Relaxed structures: TiVO4

A uniaxial stress strained TiVO4 along [001]. Positive strain is tensile. The atoms and the rest of the lattice relaxed, so that the only stress is the imposed one.

TiVO4 (P-421m), -1% uniaxial strain along [001], spin-polarized, relaxed in PBEsol:
{"group": "P-42_1m", "cell": {"a": 4.573, "c": 5.706}, "sites": [["O", "4e", 0.1964, 0.6964, 0.1302], ["O", "4e", 0.2003, 0.7003, 0.6176], ["Ti", "2c", 0, 0.5, 0.8789], ["V", "2c", 0, 0.5, 0.3819]]}

TiVO4 (P-421m), -2% uniaxial strain along [001], spin-polarized, relaxed in PBEsol:
{"group": "P-42_1m", "cell": {"a": 4.587, "c": 5.648}, "sites": [["O", "4e", 0.1967, 0.6967, 0.1302], ["O", "4e", 0.2008, 0.7008, 0.6176], ["Ti", "2c", 0, 0.5, 0.8782], ["V", "2c", 0, 0.5, 0.3811]]}

TiVO4 (P-421m), -3% uniaxial strain along [001], spin-polarized, relaxed in PBEsol:
{"group": "P-42_1m", "cell": {"a": 4.603, "c": 5.591}, "sites": [["O", "4e", 0.1971, 0.6971, 0.1301], ["O", "4e", 0.2014, 0.7014, 0.6178], ["Ti", "2c", 0, 0.5, 0.8776], ["V", "2c", 0, 0.5, 0.3804]]}

TiVO4 (P-421m), -3% uniaxial strain along [001], other dimensions held, spin-polarized, relaxed in PBEsol:
{"group": "P-42_1m", "cell": {"a": 4.559, "c": 5.591}, "sites": [["O", "4e", 0.1977, 0.6977, 0.1305], ["O", "4e", 0.202, 0.702, 0.6177], ["Ti", "2c", 0, 0.5, 0.8771], ["V", "2c", 0, 0.5, 0.38]]}
